Relaxed structures: Fe2CoNi5

In Fe2CoNi5, every Co atom was replaced by Mn, Cu, Rh or Pt. Each began in the structure of Fe2CoNi5, and the atoms and the lattice relaxed within its symmetry.

Fe2PtNi5 (Pmmm), spin-polarized, relaxed in PBE:
{"group": "Pmmm", "cell": {"a": 3.624, "b": 3.624, "c": 7.209}, "sites": [["Fe", "2q", 0, 0, 0.261], ["Ni", "1b", 0.5, 0, 0], ["Ni", "1d", 0.5, 0, 0.5], ["Ni", "1g", 0, 0.5, 0.5], ["Ni", "2t", 0.5, 0.5, 0.2589], ["Pt", "1e", 0, 0.5, 0]]}

Fe2PtNi5 (Pmmm), held on the lattice of Fe2CoNi5, spin-polarized, relaxed in PBE:
{"group": "Pmmm", "cell": {"a": 3.522, "b": 3.583, "c": 7.049}, "sites": [["Fe", "2q", 0, 0, 0.2622], ["Ni", "1d", 0.5, 0, 0.5], ["Ni", "1e", 0, 0.5, 0], ["Ni", "1g", 0, 0.5, 0.5], ["Ni", "2t", 0.5, 0.5, 0.2591], ["Pt", "1b", 0.5, 0, 0]]}
